Relaxed structures: MnFe3Ni12

Biaxial strain was applied to MnFe3Ni12 in the (001) plane. Positive strain is tensile. The atoms and the rest of the lattice relaxed, so that the only stress is the imposed one.

MnFe3Ni12 (P4/mmm), -1.6% biaxial strain in the (001) plane, spin-polarized, relaxed in PBEsol:
{"group": "P4/mmm", "cell": {"a": 3.44, "c": 14.217}, "sites": [["Fe", "1b", 0, 0, 0.5], ["Fe", "2g", 0, 0, 0.2503], ["Mn", "1a", 0, 0, 0], ["Ni", "1c", 0.5, 0.5, 0], ["Ni", "1d", 0.5, 0.5, 0.5], ["Ni", "2h", 0.5, 0.5, 0.2513], ["Ni", "4i", 0, 0.5, 0.1274], ["Ni", "4i", 0, 0.5, 0.3756]]}

MnFe3Ni12 (P4/mmm), -0.8% biaxial strain in the (001) plane, spin-polarized, relaxed in PBEsol:
{"group": "P4/mmm", "cell": {"a": 3.468, "c": 14.095}, "sites": [["Fe", "1b", 0, 0, 0.5], ["Fe", "2g", 0, 0, 0.2503], ["Mn", "1a", 0, 0, 0], ["Ni", "1c", 0.5, 0.5, 0], ["Ni", "1d", 0.5, 0.5, 0.5], ["Ni", "2h", 0.5, 0.5, 0.2513], ["Ni", "4i", 0, 0.5, 0.1275], ["Ni", "4i", 0, 0.5, 0.3756]]}

MnFe3Ni12 (P4/mmm), +0.8% biaxial strain in the (001) plane, spin-polarized, relaxed in PBEsol:
{"group": "P4/mmm", "cell": {"a": 3.523, "c": 13.849}, "sites": [["Fe", "1b", 0, 0, 0.5], ["Fe", "2g", 0, 0, 0.2503], ["Mn", "1a", 0, 0, 0], ["Ni", "1c", 0.5, 0.5, 0], ["Ni", "1d", 0.5, 0.5, 0.5], ["Ni", "2h", 0.5, 0.5, 0.2514], ["Ni", "4i", 0, 0.5, 0.1276], ["Ni", "4i", 0, 0.5, 0.3756]]}

MnFe3Ni12 (P4/mmm), +1.6% biaxial strain in the (001) plane, spin-polarized, relaxed in PBEsol:
{"group": "P4/mmm", "cell": {"a": 3.551, "c": 13.721}, "sites": [["Fe", "1b", 0, 0, 0.5], ["Fe", "2g", 0, 0, 0.2503], ["Mn", "1a", 0, 0, 0], ["Ni", "1c", 0.5, 0.5, 0], ["Ni", "1d", 0.5, 0.5, 0.5], ["Ni", "2h", 0.5, 0.5, 0.2514], ["Ni", "4i", 0, 0.5, 0.1277], ["Ni", "4i", 0, 0.5, 0.3756]]}

MnFe3Ni12 (P4/mmm), +1.6% biaxial strain in the (001) plane, other dimensions held, spin-polarized, relaxed in PBEsol:
{"group": "P4/mmm", "cell": {"a": 3.551, "c": 13.973}, "sites": [["Fe", "1b", 0, 0, 0.5], ["Fe", "2g", 0, 0, 0.2503], ["Mn", "1a", 0, 0, 0], ["Ni", "1c", 0.5, 0.5, 0], ["Ni", "1d", 0.5, 0.5, 0.5], ["Ni", "2h", 0.5, 0.5, 0.2515], ["Ni", "4i", 0, 0.5, 0.1278], ["Ni", "4i", 0, 0.5, 0.3757]]}
